Relaxed structures: Ba2SiTe4

In Ba2SiTe4, one Ba atom in 8 (site 2 of 2) was replaced by Sr or La. All runs used one cell of 28 atoms, in which the atoms and the lattice relaxed.

Ba2SiTe4 (P21/m), relaxed in LDA (our DFT code):
{"group": "P2_1/m", "cell": {"a": 7.27, "b": 7.43, "c": 9.473, "beta": 109.1}, "sites": [["Ba", "2e", 0.2143, 0.75, 0.0489], ["Ba", "2e", 0.2797, 0.75, 0.5764], ["Si", "2e", 0.2065, 0.25, 0.7906], ["Te", "2e", 0.3728, 0.25, 0.0668], ["Te", "2e", 0.4091, 0.25, 0.6233], ["Te", "4f", 0.017, 0.0117, 0.2734]]}

Ba2SiTe4 (P21/m), relaxed in r2SCAN+SOC (our DFT code):
{"group": "P2_1/m", "cell": {"a": 7.612, "b": 7.677, "c": 9.666, "beta": 108.53}, "sites": [["Ba", "2e", 0.2219, 0.75, 0.0515], ["Ba", "2e", 0.2727, 0.75, 0.5715], ["Si", "2e", 0.2127, 0.25, 0.7948], ["Te", "2e", 0.3779, 0.25, 0.0654], ["Te", "2e", 0.4065, 0.25, 0.6261], ["Te", "4f", 0.0032, 0.0052, 0.2664]]}

Sr substituting for Ba (site 2 of 2) in Ba2SiTe4 (P21/m), 1 in 8, relaxed in r2SCAN (our DFT code):
28
Lattice="4.5289 0 9.1242 -7.5988 7.6633 -0.0264 -7.5988 -7.6633 -0.0264" pbc="T T T"
Ba -6.058 1.916 0.435
Ba -6.069 -5.747 0.471
Te -12.524 -1.949 0.557
Te -4.926 -1.883 0.584
Si -2.246 1.916 1.842
Si -9.874 1.916 1.869
Te -8.384 -3.804 2.428
Te -8.404 -0.036 2.409
Te -8.404 3.867 2.409
Te -0.785 -0.028 2.454
Te -4.271 -5.747 3.45
Te -4.236 1.916 3.389
Ba -10.999 -1.901 3.864
Ba -3.4 -1.93 3.89
Sr 0.174 1.916 5.125
Ba -7.265 1.916 5.19
Te -6.416 -1.943 5.67
Te -6.416 5.775 5.67
Te -2.243 0.056 6.639
Te -2.243 3.776 6.639
Te -2.263 -3.867 6.684
Te -9.862 0.035 6.658
Si -8.407 -1.924 7.203
Si -0.808 -1.907 7.23
Te -5.75 1.916 8.509
Te 1.884 1.916 8.484
Ba -4.584 -1.919 8.625
Ba -4.584 5.751 8.625

Sr substituting for Ba (site 2 of 2) in Ba2SiTe4 (P21/m), 1 in 8, relaxed in PBEsol (Quantum ESPRESSO):
28
Lattice="4.3464 0 8.9704 -7.3949 7.5055 0.0248 -7.3949 -7.5055 0.0248" pbc="T T T"
Ba -5.914 -5.629 0.504
Ba -5.92 1.876 0.463
Te -4.83 -1.84 0.632
Te -12.225 -1.912 0.657
Si -2.176 1.876 1.839
Si -9.592 1.876 1.937
Te -8.111 -3.69 2.486
Te -8.124 -0.078 2.467
Te -0.717 -0.062 2.462
Te -8.124 3.831 2.467
Te -4.15 1.876 3.404
Te -4.179 -5.629 3.479
Ba -3.333 -1.887 3.84
Ba -10.727 -1.866 3.864
Sr 0.148 1.876 5.094
Ba -7.097 1.876 5.185
Te -6.282 -1.961 5.596
Te -6.282 5.714 5.596
Te -2.309 0.094 6.531
Te -2.309 3.659 6.531
Te -2.303 -3.831 6.57
Te -9.698 0.078 6.595
Si -8.261 -1.891 7.142
Si -0.866 -1.861 7.118
Te 1.802 1.876 8.317
Te -5.614 1.876 8.413
Ba -4.506 -1.888 8.544
Ba -4.506 5.641 8.544

Sr substituting for Ba (site 2 of 2) in Ba2SiTe4 (P21/m), 1 in 8, relaxed in LDA (our DFT code):
28
Lattice="4.2614 0 8.8566 -7.2755 7.4208 0.0367 -7.2755 -7.4208 0.0367" pbc="T T T"
Ba -5.843 -5.566 0.494
Ba -5.854 1.855 0.455
Te -4.756 -1.822 0.634
Te -12.031 -1.888 0.671
Si -2.146 1.855 1.825
Si -9.441 1.855 1.947
Te -0.701 -0.067 2.447
Te -7.977 -3.644 2.484
Te -7.988 -0.083 2.475
Te -7.988 3.793 2.475
Te -4.144 -5.566 3.444
Te -4.109 1.855 3.364
Ba -3.313 -1.864 3.782
Ba -10.588 -1.846 3.819
Sr 0.179 1.855 5.053
Ba -6.962 1.855 5.157
Te -6.17 -1.919 5.544
Te -6.17 5.63 5.544
Te -2.286 0.099 6.436
Te -2.286 3.611 6.436
Te -2.291 -3.794 6.478
Te -9.567 0.084 6.515
Si -0.865 -1.844 7.023
Si -8.141 -1.866 7.06
Te 1.756 1.855 8.205
Te -5.53 1.855 8.327
Ba -4.421 -1.86 8.462
Ba -4.421 5.571 8.462

Sr substituting for Ba (site 2 of 2) in Ba2SiTe4 (P21/m), 1 in 8, relaxed in r2SCAN+SOC (our DFT code):
28
Lattice="4.5349 0 9.122 -7.6044 7.6672 -0.0286 -7.6044 -7.6672 -0.0286" pbc="T T T"
Ba -6.058 1.917 0.435
Ba -6.069 -5.75 0.471
Te -12.531 -1.949 0.56
Te -4.927 -1.884 0.589
Si -2.25 1.917 1.837
Si -9.884 1.917 1.862
Te -8.39 -3.806 2.42
Te -8.41 -0.035 2.402
Te -0.786 -0.027 2.449
Te -8.41 3.869 2.402
Te -4.239 1.917 3.391
Te -4.275 -5.75 3.453
Ba -11.002 -1.903 3.861
Ba -3.398 -1.931 3.89
Sr 0.175 1.917 5.121
Ba -7.274 1.917 5.184
Te -6.419 -1.94 5.661
Te -6.419 5.773 5.661
Te -2.24 0.055 6.639
Te -2.24 3.778 6.639
Te -2.264 -3.868 6.685
Te -9.868 0.035 6.657
Si -8.409 -1.924 7.201
Si -0.804 -1.91 7.23
Te -5.753 1.917 8.498
Te 1.885 1.917 8.473
Ba -4.589 -1.919 8.618
Ba -4.589 5.753 8.618

Sr substituting for Ba (site 2 of 2) in Ba2SiTe4 (P21/m), 1 in 8, relaxed in HSE06 (our DFT code):
28
Lattice="4.5446 0 9.121 -7.6048 7.6293 -0.0364 -7.6048 -7.6293 -0.0364" pbc="T T T"
Ba -6.042 1.907 0.433
Ba -6.06 -5.722 0.469
Te -12.531 -1.944 0.539
Te -4.926 -1.871 0.575
Si -9.886 1.907 1.84
Si -2.251 1.907 1.835
Te -8.395 -3.787 2.406
Te -8.414 -0.034 2.38
Te -0.79 -0.028 2.442
Te -8.414 3.848 2.38
Te -4.259 -5.722 3.437
Te -4.227 1.907 3.384
Ba -10.984 -1.889 3.86
Ba -3.38 -1.926 3.897
Sr 0.15 1.907 5.1
Ba -7.284 1.907 5.158
Te -6.42 -1.937 5.656
Te -6.42 5.751 5.656
Te -2.23 0.052 6.642
Te -2.23 3.762 6.642
Te -2.247 -3.849 6.687
Te -9.852 0.034 6.65
Si -8.396 -1.916 7.193
Si -0.791 -1.898 7.229
Te -5.749 1.907 8.491
Te 1.901 1.907 8.486
Ba -4.592 -1.914 8.604
Ba -4.592 5.729 8.604

La substituting for Ba (site 2 of 2) in Ba2SiTe4 (P21/m), 1 in 8, relaxed in PBEsol (Quantum ESPRESSO):
28
Lattice="4.1512 0 9.025 -7.2199 7.492 0.0992 -7.2199 -7.492 0.0992" pbc="T T T"
Ba -5.756 -5.619 0.546
Ba -5.867 1.873 0.505
Te -4.788 -1.795 0.66
Te -12.008 -1.951 0.759
Si -2.154 1.873 1.854
Si -9.412 1.873 2.097
Te -7.937 -0.112 2.618
Te -0.675 -0.049 2.564
Te -7.937 3.858 2.618
Te -7.895 -3.697 2.663
Te -4.118 1.873 3.448
Te -4.185 -5.619 3.663
Ba -3.333 -1.876 3.87
Ba -10.553 -1.87 3.969
La 0.013 1.873 5.153
Ba -6.96 1.873 5.304
Te 1.088 -1.319 5.686
Te -6.132 -2.427 5.785
Te -2.275 -3.825 6.615
Te -2.405 0.139 6.568
Te -2.405 3.607 6.568
Te -9.495 0.079 6.715
Si -0.909 -1.8 7.166
Si -8.129 -1.946 7.265
Te 1.737 1.873 8.347
Te -5.481 1.873 8.554
Ba -4.425 -1.931 8.734
Ba -4.425 5.677 8.734

La substituting for Ba (site 2 of 2) in Ba2SiTe4 (P21/m), 1 in 8, relaxed in LDA (our DFT code):
28
Lattice="4.2299 0 8.791 -7.243 7.4023 0.0458 -7.243 -7.4023 0.0458" pbc="T T T"
Ba -5.77 1.851 0.538
Ba -5.687 -5.552 0.563
Te -11.96 -1.916 0.746
Te -4.717 -1.785 0.7
Si -2.233 1.851 1.707
Si -9.504 1.851 1.886
Te -7.941 -3.682 2.445
Te -8.007 -0.085 2.414
Te -0.698 -0.02 2.4
Te -8.007 3.786 2.414
Te -4.046 1.851 3.497
Te -4.127 -5.552 3.667
Ba -10.5 -1.875 3.85
Ba -3.257 -1.826 3.804
Ba -7.028 1.851 5.049
La 0.105 1.851 4.978
Te -6.19 -2.223 5.45
Te 1.053 -1.478 5.404
Te -2.292 0.135 6.443
Te -2.292 3.566 6.443
Te -2.25 -3.767 6.491
Te -9.493 0.066 6.537
Si -0.835 -1.801 7.013
Si -8.078 -1.9 7.059
Te 1.757 1.851 7.93
Te -5.469 1.851 8.126
Ba -4.438 -1.882 8.379
Ba -4.438 5.583 8.379

La substituting for Ba (site 2 of 2) in Ba2SiTe4 (P21/m), 1 in 8, relaxed in r2SCAN+SOC (our DFT code) (doubtful: this method may have relaxed the cell to another structure than the given one):
28
Lattice="4.4821 0 9.0814 -7.5684 7.6209 -0.0029 -7.5684 -7.6209 -0.0029" pbc="T T T"
Ba -6.093 1.905 0.478
Ba -5.825 -5.716 0.583
Te -12.452 -1.967 0.622
Te -4.883 -1.844 0.625
Si -9.988 1.905 1.754
Si -2.281 1.905 1.822
Te -8.449 -0.031 2.374
Te -8.449 3.841 2.374
Te -8.345 -3.812 2.483
Te -0.777 0.001 2.486
Te -4.242 1.905 3.415
Te -4.409 -5.716 3.829
Ba -3.395 -1.962 3.906
Ba -10.963 -1.849 3.903
Ba -7.32 1.905 5.108
La 0.182 1.905 5.088
Te -6.418 -2.322 5.655
Te 1.15 -1.489 5.658
Te -2.274 0.09 6.613
Te -2.274 3.721 6.613
Te -2.206 -3.841 6.709
Te -9.774 0.03 6.706
Si -8.367 -1.967 7.217
Si -0.798 -1.843 7.22
Te -5.633 1.905 8.213
Te 1.846 1.905 8.405
Ba -4.581 -1.951 8.602
Ba -4.581 5.761 8.602

La substituting for Ba (site 2 of 2) in Ba2SiTe4 (P21/m), 1 in 8, relaxed in HSE06 (our DFT code) (doubtful: this method may have relaxed the cell to another structure than the given one):
28
Lattice="4.4964 0 9.0634 -7.5559 7.5941 -0.0205 -7.5559 -7.5941 -0.0205" pbc="T T T"
Ba -6.062 1.899 0.467
Ba -5.823 -5.696 0.563
Te -12.434 -1.978 0.584
Te -4.878 -1.819 0.605
Si -9.983 1.899 1.73
Si -2.273 1.899 1.815
Te -8.442 -0.028 2.331
Te -8.442 3.825 2.331
Te -8.328 -3.802 2.459
Te -0.772 0.005 2.48
Te -4.22 1.899 3.405
Te -4.369 -5.696 3.789
Ba -3.371 -1.949 3.894
Ba -10.927 -1.849 3.873
Ba -7.312 1.899 5.058
La 0.175 1.899 5.064
Te -6.39 -2.387 5.632
Te 1.166 -1.41 5.653
Te -2.259 0.095 6.594
Te -2.259 3.702 6.594
Te -2.167 -3.817 6.681
Te -9.723 0.02 6.66
Si -8.329 -1.978 7.175
Si -0.773 -1.819 7.195
Te -5.632 1.899 8.183
Te 1.888 1.899 8.392
Ba -4.561 -1.958 8.563
Ba -4.561 5.755 8.563
